Crystal record: K5NaP2 (P3m1)

K5NaP2 was derived from Na3P (P63/mmc) by replacing 83.3% of the Na by K in an ordered pattern.

Structure relaxed by PBEsol in the program VASP. Also run on that structure: the hybrid HSE06@PBE (GPAW) and all-electron LDA (FLEUR). Relaxed separately: the machine-learned potential SevenNet-0.

Computing times, on virtual CPUs of a shared Intel Xeon server
Method | k-points | One run
PBEsol (VASP) | 6×6×3 | not given
LDA (FLEUR) | 6×6×3 | 9.4 min on 2 CPUs
HSE06@PBE (GPAW) | 3×3×2 | not given
SevenNet-0 | n/a | under 1 s on 1 CPU
One run is the wall time to compute the 8-atom cell from scratch, at fixed geometry with those k-points, plus any analysis of its bands, orbitals and charges, which differs between methods.

A machine-learned potential finds that this structure, once disturbed, distorts and gains at least 9 meV per atom. The formation energy's elemental references include orthorhombic P.

Trigonal, P3m1 (No. 156), with a = 5.594 Å, c = 9.670 Å
K 1a (0, 0, 0.265), 1a (0, 0, 0.732), 1c (2/3, 1/3, 0.085), 1c (2/3, 1/3, 0.427), 1b (1/3, 2/3, 0.914)
Na 1b (1/3, 2/3, 0.563)
P 1b (1/3, 2/3, 0.263), 1c (2/3, 1/3, 0.752)

Property | Method and value
Band gap (eV) | PBEsol gives 0.20, HSE06@PBE gives 0.85, LDA gives 0.11
Formation energy (eV/atom) | PBEsol gives −0.219, SevenNet-0 gives −0.239
Volume per atom (Å³) | PBEsol gives 32.75, SevenNet-0 gives 34.15

At 0 K, PBEsol finds it unstable against strain.